Relaxed structures: As2Se3

Sheets with different numbers of (100) layers were taken from layered As2Se3, stacked as in the bulk. Each sheet stands free in vacuum, and its atoms and in-plane lattice relaxed.

A sheet of As2Se3 (C2/m), 1 layer, relaxed in rev-vdW-DF2 (Quantum ESPRESSO):
10
Lattice="9.5017 0 0 0 3.7655 0 0 0 18.8447" pbc="T T F"
Se 6.822 0 6.514
As 5.529 1.883 7.661
Se 0.524 1.883 7.763
As 8.489 0 8.772
Se 3.491 0 9.036
Se 6.713 1.883 9.808
As 1.715 1.883 10.073
Se 0.179 0 11.082
As 4.676 0 11.184
Se 3.382 1.883 12.331

A sheet of As2Se3 (C2/m), 2 layers, relaxed in rev-vdW-DF2 (Quantum ESPRESSO):
20
Lattice="9.4541 0 0 0 3.7724 0 0 0 25.5273" pbc="T T F"
Se 6.803 0 6.468
As 5.497 1.886 7.598
Se 0.541 1.886 7.735
As 8.461 0 8.737
Se 3.504 0 9.024
Se 6.661 1.886 9.764
As 1.734 1.886 10.055
Se 0.187 0 11.055
As 4.715 0 11.169
Se 3.391 1.886 12.316
Se 7.461 1.886 13.211
As 6.137 0 14.359
Se 1.211 0 14.472
As 9.118 1.886 15.472
Se 4.191 1.886 15.764
Se 7.348 0 16.503
As 2.392 0 16.79
Se 0.858 1.886 17.792
As 5.355 1.886 17.929
Se 4.049 0 19.059
